Relaxed structures: AgCu

A uniaxial stress strained AgCu along [001]. Positive strain is tensile. The atoms and the rest of the lattice relaxed, so that the only stress is the imposed one.

AgCu (P4/mmm), unstable to distortion according to a learned potential, relaxed in MS2 (VASP) (doubtful: the k-mesh, or the interpolation on it, may be too coarse):
{"group": "P4/mmm", "cell": {"a": 2.75, "c": 3.71}, "sites": [["Ag", "1d", 0.5, 0.5, 0.5], ["Cu", "1a", 0, 0, 0]]}

AgCu (P4/mmm), -3% uniaxial strain along [001], relaxed in r2SCAN (VASP) (doubtful: the k-mesh, or the interpolation on it, may be too coarse):
{"group": "P4/mmm", "cell": {"a": 2.812, "c": 3.642}, "sites": [["Ag", "1d", 0.5, 0.5, 0.5], ["Cu", "1a", 0, 0, 0]]}

AgCu (P4/mmm), -3% uniaxial strain along [001], relaxed in PBEsol (Quantum ESPRESSO) (doubtful):
{"group": "P4/mmm", "cell": {"a": 2.785, "c": 3.605}, "sites": [["Ag", "1d", 0.5, 0.5, 0.5], ["Cu", "1a", 0, 0, 0]]}

AgCu (P4/mmm), -3% uniaxial strain along [001], relaxed in LDA (VASP) (doubtful: the k-mesh, or the interpolation on it, may be too coarse):
{"group": "P4/mmm", "cell": {"a": 2.755, "c": 3.565}, "sites": [["Ag", "1d", 0.5, 0.5, 0.5], ["Cu", "1a", 0, 0, 0]]}

AgCu (P4/mmm), -3% uniaxial strain along [001], relaxed in MS2 (VASP) (doubtful: the k-mesh, or the interpolation on it, may be too coarse):
{"group": "P4/mmm", "cell": {"a": 2.785, "c": 3.598}, "sites": [["Ag", "1d", 0.5, 0.5, 0.5], ["Cu", "1a", 0, 0, 0]]}

AgCu (P4/mmm), -1.5% uniaxial strain along [001], relaxed in r2SCAN (VASP) (doubtful: the k-mesh, or the interpolation on it, may be too coarse):
{"group": "P4/mmm", "cell": {"a": 2.792, "c": 3.698}, "sites": [["Ag", "1d", 0.5, 0.5, 0.5], ["Cu", "1a", 0, 0, 0]]}

AgCu (P4/mmm), -1.5% uniaxial strain along [001], relaxed in PBEsol (Quantum ESPRESSO) (doubtful):
{"group": "P4/mmm", "cell": {"a": 2.765, "c": 3.661}, "sites": [["Ag", "1d", 0.5, 0.5, 0.5], ["Cu", "1a", 0, 0, 0]]}

AgCu (P4/mmm), -1.5% uniaxial strain along [001], relaxed in LDA (VASP) (doubtful: the k-mesh, or the interpolation on it, may be too coarse):
{"group": "P4/mmm", "cell": {"a": 2.734, "c": 3.62}, "sites": [["Ag", "1d", 0.5, 0.5, 0.5], ["Cu", "1a", 0, 0, 0]]}

AgCu (P4/mmm), -1.5% uniaxial strain along [001], relaxed in MS2 (VASP) (doubtful: the k-mesh, or the interpolation on it, may be too coarse):
{"group": "P4/mmm", "cell": {"a": 2.765, "c": 3.654}, "sites": [["Ag", "1d", 0.5, 0.5, 0.5], ["Cu", "1a", 0, 0, 0]]}

AgCu (P4/mmm), +1.5% uniaxial strain along [001], relaxed in r2SCAN (VASP) (doubtful: the k-mesh, or the interpolation on it, may be too coarse):
{"group": "P4/mmm", "cell": {"a": 2.758, "c": 3.81}, "sites": [["Ag", "1d", 0.5, 0.5, 0.5], ["Cu", "1a", 0, 0, 0]]}

AgCu (P4/mmm), +1.5% uniaxial strain along [001], relaxed in PBEsol (Quantum ESPRESSO) (doubtful):
{"group": "P4/mmm", "cell": {"a": 2.732, "c": 3.773}, "sites": [["Ag", "1d", 0.5, 0.5, 0.5], ["Cu", "1a", 0, 0, 0]]}

AgCu (P4/mmm), +1.5% uniaxial strain along [001], relaxed in LDA (VASP) (doubtful: the k-mesh, or the interpolation on it, may be too coarse):
{"group": "P4/mmm", "cell": {"a": 2.703, "c": 3.73}, "sites": [["Ag", "1d", 0.5, 0.5, 0.5], ["Cu", "1a", 0, 0, 0]]}

AgCu (P4/mmm), +1.5% uniaxial strain along [001], relaxed in MS2 (VASP) (doubtful: the k-mesh, or the interpolation on it, may be too coarse):
{"group": "P4/mmm", "cell": {"a": 2.736, "c": 3.765}, "sites": [["Ag", "1d", 0.5, 0.5, 0.5], ["Cu", "1a", 0, 0, 0]]}

AgCu (P4/mmm), +3% uniaxial strain along [001], relaxed in r2SCAN (VASP) (doubtful: the k-mesh, or the interpolation on it, may be too coarse):
{"group": "P4/mmm", "cell": {"a": 2.743, "c": 3.867}, "sites": [["Ag", "1d", 0.5, 0.5, 0.5], ["Cu", "1a", 0, 0, 0]]}

AgCu (P4/mmm), +3% uniaxial strain along [001], relaxed in PBEsol (Quantum ESPRESSO) (doubtful):
{"group": "P4/mmm", "cell": {"a": 2.718, "c": 3.828}, "sites": [["Ag", "1d", 0.5, 0.5, 0.5], ["Cu", "1a", 0, 0, 0]]}

AgCu (P4/mmm), +3% uniaxial strain along [001], relaxed in LDA (VASP) (doubtful: the k-mesh, or the interpolation on it, may be too coarse):
{"group": "P4/mmm", "cell": {"a": 2.689, "c": 3.785}, "sites": [["Ag", "1d", 0.5, 0.5, 0.5], ["Cu", "1a", 0, 0, 0]]}

AgCu (P4/mmm), +3% uniaxial strain along [001], relaxed in MS2 (VASP) (doubtful: the k-mesh, or the interpolation on it, may be too coarse):
{"group": "P4/mmm", "cell": {"a": 2.717, "c": 3.821}, "sites": [["Ag", "1d", 0.5, 0.5, 0.5], ["Cu", "1a", 0, 0, 0]]}

AgCu (P4/mmm), +3% uniaxial strain along [001], other dimensions held, relaxed in r2SCAN (VASP) (doubtful: the k-mesh, or the interpolation on it, may be too coarse):
{"group": "P4/mmm", "cell": {"a": 2.774, "c": 3.867}, "sites": [["Ag", "1d", 0.5, 0.5, 0.5], ["Cu", "1a", 0, 0, 0]]}

AgCu (P4/mmm), +3% uniaxial strain along [001], other dimensions held, relaxed in PBEsol (Quantum ESPRESSO) (doubtful):
{"group": "P4/mmm", "cell": {"a": 2.747, "c": 3.828}, "sites": [["Ag", "1d", 0.5, 0.5, 0.5], ["Cu", "1a", 0, 0, 0]]}

AgCu (P4/mmm), +3% uniaxial strain along [001], other dimensions held, relaxed in LDA (VASP) (doubtful: the k-mesh, or the interpolation on it, may be too coarse):
{"group": "P4/mmm", "cell": {"a": 2.718, "c": 3.785}, "sites": [["Ag", "1d", 0.5, 0.5, 0.5], ["Cu", "1a", 0, 0, 0]]}

AgCu (P4/mmm), +3% uniaxial strain along [001], other dimensions held, relaxed in MS2 (VASP) (doubtful: the k-mesh, or the interpolation on it, may be too coarse):
{"group": "P4/mmm", "cell": {"a": 2.75, "c": 3.821}, "sites": [["Ag", "1d", 0.5, 0.5, 0.5], ["Cu", "1a", 0, 0, 0]]}
